Relaxed structures: Be4TeO7

Hydrostatic pressure was applied to Be4TeO7. The atoms and the lattice relaxed at each pressure.

Be4TeO7 (F-43m), at 3 GPa, relaxed in PBEsol (VASP):
{"group": "F-43m", "cell": {"a": 7.566}, "sites": [["Be", "16e", 0.1271, 0.1271, 0.3729], ["O", "4c", 0.25, 0.25, 0.25], ["O", "24f", 0, 0, 0.2543], ["Te", "4a", 0, 0, 0]]}

Be4TeO7 (F-43m), at 6 GPa, relaxed in PBEsol (VASP):
{"group": "F-43m", "cell": {"a": 7.531}, "sites": [["Be", "16e", 0.127, 0.127, 0.373], ["O", "4c", 0.25, 0.25, 0.25], ["O", "24f", 0, 0, 0.2545], ["Te", "4a", 0, 0, 0]]}

Be4TeO7 (F-43m), at 12 GPa, relaxed in PBEsol (VASP):
{"group": "F-43m", "cell": {"a": 7.465}, "sites": [["Be", "16e", 0.1269, 0.1269, 0.6269], ["O", "4d", 0.25, 0.25, 0.75], ["O", "24f", 0, 0, 0.255], ["Te", "4a", 0, 0, 0]]}
